Relaxed structures: CsHg2GaSe4

The outermost plane of Hg on both faces of a (001) film of CsHg2GaSe4 was replaced by Cu, Zn or Cd. The film has 16 atoms in its cell. They relaxed, at the in-plane lattice that an earlier step gave it.

A (001) film of CsHg2GaSe4, about 9 Å thick (on the ordered crystal's own axes), relaxed in PBEsol:
16
Lattice="8.2764 0 0 0 6.6599 0 0 0 20.6815" pbc="T T F"
Hg 0 3.33 6.579
Se 6.841 1.346 6.657
Se 1.435 5.314 6.657
Ga 0 0 8.065
Cs 4.138 3.33 8.084
Se 1.462 1.334 9.491
Se 6.814 5.326 9.491
Hg 0 3.33 9.677
Hg 4.138 0 11.005
Se 5.6 1.996 11.191
Se 2.676 4.664 11.191
Cs 0 0 12.597
Ga 4.138 3.33 12.616
Se 2.703 1.984 14.024
Se 5.574 4.676 14.024
Hg 4.138 0 14.102

A (001) film of CsHg2GaSe4, about 9 Å thick (on the ordered crystal's own axes), relaxed in r2SCAN:
16
Lattice="8.2764 0 0 0 6.6599 0 0 0 20.6815" pbc="T T F"
Hg 0 3.33 6.437
Se 6.84 1.336 6.545
Se 1.437 5.324 6.545
Ga 0 0 7.962
Cs 4.138 3.33 8.027
Se 1.446 1.321 9.41
Se 6.831 5.339 9.41
Hg 0 3.33 9.601
Hg 4.138 0 11.081
Se 5.584 2.009 11.272
Se 2.692 4.651 11.272
Cs 0 0 12.654
Ga 4.138 3.33 12.719
Se 2.702 1.994 14.137
Se 5.575 4.666 14.137
Hg 4.138 0 14.245

A (001) film of CsHg2GaSe4, about 9 Å thick (on the ordered crystal's own axes), with Cu for the outermost Hg, spin-polarized, relaxed in PBEsol:
16
Lattice="8.2764 0 0 0 6.6599 0 0 0 20.5222" pbc="T T F"
Se 7.124 1.403 6.676
Se 1.152 5.257 6.676
Cu 0 3.33 6.778
Cs 4.138 3.33 7.868
Ga 0 0 8.266
Se 1.506 1.343 9.611
Hg 0 3.33 9.553
Se 6.77 5.317 9.611
Se 5.644 1.987 10.912
Se 2.632 4.673 10.912
Hg 4.138 0 10.969
Ga 4.138 3.33 12.256
Cs 0 0 12.654
Cu 4.138 0 13.745
Se 2.986 1.927 13.846
Se 5.29 4.733 13.846

A (001) film of CsHg2GaSe4, about 9 Å thick (on the ordered crystal's own axes), with Cu for the outermost Hg, spin-polarized, relaxed in r2SCAN:
16
Lattice="8.2764 0 0 0 6.6599 0 0 0 20.5222" pbc="T T F"
Se 7.123 1.392 6.52
Se 1.154 5.268 6.52
Cu 0 3.33 6.596
Cs 4.138 3.33 7.809
Ga 0 0 8.121
Se 1.484 1.329 9.493
Hg 0 3.33 9.462
Se 6.793 5.33 9.493
Se 5.622 2 11.03
Se 2.655 4.659 11.03
Hg 4.138 0 11.061
Ga 4.138 3.33 12.401
Cs 0 0 12.714
Cu 4.138 0 13.926
Se 2.985 1.938 14.002
Se 5.292 4.722 14.002

A (001) film of CsHg2GaSe4, about 9 Å thick (on the ordered crystal's own axes), with Zn for the outermost Hg, relaxed in PBEsol:
16
Lattice="8.2764 0 0 0 6.6599 0 0 0 20.5222" pbc="T T F"
Se 6.963 1.482 6.619
Se 1.313 5.178 6.619
Zn 0 3.33 6.732
Ga 0 0 8.013
Cs 4.138 3.33 7.985
Se 1.477 1.33 9.433
Se 6.799 5.33 9.433
Hg 0 3.33 9.596
Hg 4.138 0 10.926
Se 5.615 2 11.089
Se 2.661 4.66 11.089
Cs 0 0 12.537
Ga 4.138 3.33 12.51
Zn 4.138 0 13.79
Se 2.825 1.848 13.903
Se 5.451 4.811 13.903

A (001) film of CsHg2GaSe4, about 9 Å thick (on the ordered crystal's own axes), with Zn for the outermost Hg, relaxed in r2SCAN:
16
Lattice="8.2764 0 0 0 6.6599 0 0 0 20.5222" pbc="T T F"
Se 6.969 1.476 6.5
Se 1.307 5.184 6.5
Zn 0 3.33 6.58
Ga 0 0 7.908
Cs 4.138 3.33 7.925
Se 1.461 1.317 9.352
Se 6.816 5.343 9.352
Hg 0 3.33 9.517
Hg 4.138 0 11.005
Se 5.599 2.013 11.171
Se 2.678 4.647 11.171
Cs 0 0 12.597
Ga 4.138 3.33 12.614
Zn 4.138 0 13.942
Se 2.831 1.854 14.022
Se 5.445 4.806 14.022

A (001) film of CsHg2GaSe4, about 9 Å thick (on the ordered crystal's own axes), with Cd for the outermost Hg, relaxed in PBEsol:
16
Lattice="8.2764 0 0 0 6.6599 0 0 0 20.5222" pbc="T T F"
Se 6.823 1.35 6.598
Cd 0 3.33 6.581
Se 1.453 5.31 6.598
Ga 0 0 7.965
Cs 4.138 3.33 8.016
Se 1.463 1.34 9.396
Se 6.813 5.32 9.396
Hg 0 3.33 9.627
Hg 4.138 0 10.895
Se 5.601 1.99 11.126
Se 2.675 4.67 11.126
Cs 0 0 12.506
Ga 4.138 3.33 12.557
Cd 4.138 0 13.941
Se 2.685 1.98 13.924
Se 5.591 4.68 13.924

A (001) film of CsHg2GaSe4, about 9 Å thick (on the ordered crystal's own axes), with Cd for the outermost Hg, relaxed in r2SCAN:
16
Lattice="8.2764 0 0 0 6.6599 0 0 0 20.5222" pbc="T T F"
Cd 0 3.33 6.429
Se 6.822 1.338 6.484
Se 1.454 5.322 6.484
Ga 0 0 7.861
Cs 4.138 3.33 7.962
Se 1.446 1.328 9.315
Se 6.83 5.332 9.315
Hg 0 3.33 9.545
Hg 4.138 0 10.978
Se 5.585 2.002 11.208
Se 2.692 4.658 11.208
Cs 0 0 12.561
Ga 4.138 3.33 12.661
Se 2.684 1.992 14.038
Se 5.593 4.668 14.038
Cd 4.138 0 14.093
